Relaxed structures: BiSeI

Sheets with different numbers of (100) layers were taken from layered BiSeI, stacked as in the bulk. Indices refer to the conventional cell of the ordered crystal (P21/m). Each sheet stands free in vacuum, and its atoms and in-plane lattice relaxed.

BiSeI (P21/m), relaxed in rVV10 (our DFT code):
{"group": "P2_1/m", "cell": {"a": 6.609, "b": 4.289, "c": 7.676, "beta": 92.27}, "sites": [["Bi", "2e", 0.0249, 0.25, 0.2203], ["I", "2e", 0.2858, 0.25, 0.6033], ["Se", "2e", 0.26, 0.75, 0.0725]]}

A sheet of BiSeI (P21/m), 1 layer, relaxed in HSE06+D3 (VASP):
6
Lattice="4.2312 0 0 0 7.4492 0 0 0 16.7741" pbc="T T F"
I 1.058 3.076 6.407
Se 3.173 6.861 6.79
Bi 3.173 1.667 8.424
Bi 1.058 5.782 8.35
Se 1.058 0.588 9.984
I 3.173 4.373 10.367

A sheet of BiSeI (P21/m), 1 layer, relaxed in rVV10 (our DFT code):
6
Lattice="4.2734 0 0 0 7.5068 0 0 0 16.7741" pbc="T T F"
I 1.068 3.122 6.35
Se 3.205 6.91 6.729
Bi 1.068 5.805 8.33
Bi 3.205 1.702 8.444
Se 1.068 0.596 10.045
I 3.205 4.384 10.424

A sheet of BiSeI (P21/m), 1 layer, relaxed in r2SCAN+D3(BJ) (our DFT code):
6
Lattice="4.2298 0 0 0 7.4175 0 0 0 16.7741" pbc="T T F"
I 1.057 3.072 6.376
Se 3.172 6.824 6.778
Bi 1.057 5.744 8.348
Bi 3.172 1.674 8.426
Se 1.057 0.593 9.996
I 3.172 4.345 10.398

A sheet of BiSeI (P21/m), 2 layers, relaxed in HSE06+D3 (VASP):
12
Lattice="4.2315 0 0 0 7.483 0 0 0 23.3719" pbc="T T F"
I 1.058 3.122 6.218
Se 3.174 6.965 6.565
Bi 1.058 5.867 8.113
Bi 3.174 1.71 8.23
Se 1.058 0.612 9.783
I 3.174 4.464 10.112
I 1.058 2.759 13.26
Se 3.174 6.611 13.589
Bi 1.058 5.513 15.142
Bi 3.174 1.356 15.259
Se 1.058 0.258 16.807
I 3.174 4.101 17.154

A sheet of BiSeI (P21/m), 2 layers, relaxed in rVV10 (our DFT code):
12
Lattice="4.2748 0 0 0 7.5755 0 0 0 23.3719" pbc="T T F"
I 1.069 3.162 6.314
Se 3.206 7.064 6.616
Bi 1.069 5.917 8.188
Bi 3.206 1.731 8.406
Se 1.069 0.582 9.994
I 3.206 4.502 10.26
I 1.069 2.81 13.112
Se 3.206 6.73 13.378
Bi 1.069 5.581 14.966
Bi 3.206 1.395 15.184
Se 1.069 0.248 16.756
I 3.206 4.15 17.058

A sheet of BiSeI (P21/m), 2 layers, relaxed in r2SCAN+D3(BJ) (our DFT code):
12
Lattice="4.2261 0 0 0 7.463 0 0 0 23.3719" pbc="T T F"
I 1.057 3.11 6.249
Se 3.17 6.938 6.596
Bi 1.057 5.83 8.148
Bi 3.17 1.702 8.296
Se 1.057 0.595 9.858
I 3.17 4.436 10.177
I 1.057 2.767 13.195
Se 3.17 6.609 13.514
Bi 1.057 5.502 15.076
Bi 3.17 1.373 15.224
Se 1.057 0.265 16.776
I 3.17 4.093 17.123

A sheet of BiSeI (P21/m), 3 layers, relaxed in HSE06+D3 (VASP):
18
Lattice="4.2337 0 0 0 7.5084 0 0 0 29.9698" pbc="T T F"
I 1.058 3.122 6.113
Se 3.175 6.986 6.446
Bi 1.058 5.883 7.99
Bi 3.175 1.701 8.117
Se 1.058 0.598 9.665
I 3.175 4.472 9.979
I 1.058 2.796 13.082
Se 3.175 6.713 13.36
Bi 1.058 5.593 14.896
Bi 3.175 1.393 15.074
Se 1.058 0.274 16.61
I 3.175 4.191 16.888
I 1.058 2.514 19.991
Se 3.175 6.389 20.304
Bi 1.058 5.286 21.853
Bi 3.175 1.104 21.979
Se 1.058 0 23.524
I 3.175 3.864 23.857

A sheet of BiSeI (P21/m), 3 layers, relaxed in rVV10 (our DFT code):
18
Lattice="4.28 0 0 0 7.6132 0 0 0 29.9698" pbc="T T F"
I 1.07 3.165 6.334
Se 3.21 7.095 6.619
Bi 1.07 5.941 8.187
Bi 3.21 1.72 8.414
Se 1.07 0.565 9.998
I 3.21 4.513 10.246
I 1.07 2.828 13.079
Se 3.21 6.857 13.263
Bi 1.07 5.668 14.82
Bi 3.21 1.415 15.15
Se 1.07 0.227 16.707
I 3.21 4.256 16.89
I 1.07 2.571 19.724
Se 3.21 6.519 19.971
Bi 1.07 5.364 21.556
Bi 3.21 1.143 21.782
Se 1.07 7.602 23.35
I 3.21 3.919 23.636

A sheet of BiSeI (P21/m), 3 layers, relaxed in r2SCAN+D3(BJ) (our DFT code):
18
Lattice="4.2265 0 0 0 7.4822 0 0 0 29.9698" pbc="T T F"
I 1.057 3.111 6.143
Se 3.17 6.953 6.481
Bi 1.057 5.841 8.032
Bi 3.17 1.695 8.185
Se 1.057 0.584 9.745
I 3.17 4.441 10.055
I 1.057 2.788 13.066
Se 3.17 6.698 13.332
Bi 1.057 5.565 14.875
Bi 3.17 1.397 15.095
Se 1.057 0.264 16.638
I 3.17 4.174 16.904
I 1.057 2.521 19.915
Se 3.17 6.378 20.225
Bi 1.057 5.267 21.785
Bi 3.17 1.121 21.938
Se 1.057 0.009 23.489
I 3.17 3.851 23.827
